Relaxed structures: CuZr

The crystal structure of CuZr was changed from CsCl type to Cm or P21/m. The composition was held, and the atoms and the lattice relaxed within each structure's symmetry.

CuZr (Pm-3m), unstable to distortion according to a learned potential, relaxed in PBE (VASP):
{"group": "Pm-3m", "cell": {"a": 3.272}, "sites": [["Cu", "1a", 0, 0, 0], ["Zr", "1b", 0.5, 0.5, 0.5]]}

CuZr (Cm), unstable to distortion according to a learned potential, relaxed in PBE (VASP) (doubtful):
{"group": "Cm", "cell": {"a": 6.502, "b": 8.273, "c": 5.451, "beta": 105.97}, "sites": [["Cu", "2a", 0.2214, 0.5, 0.4448], ["Cu", "2a", 0.3029, 0, 0.4358], ["Cu", "4b", 0.1945, 0.2498, 0.1537], ["Zr", "2a", 0.403, 0.5, 0.9983], ["Zr", "2a", 0.405, 0, 0.9776], ["Zr", "4b", 0.0511, 0.2235, 0.5958]]}

CuZr (Cmcm), unstable to distortion according to a learned potential, relaxed in PBE (VASP):
{"group": "Cmcm", "cell": {"a": 3.239, "b": 10.532, "c": 4.141}, "sites": [["Cu", "4c", 0, 0.4298, 0.75], ["Zr", "4c", 0, 0.1528, 0.75]]}
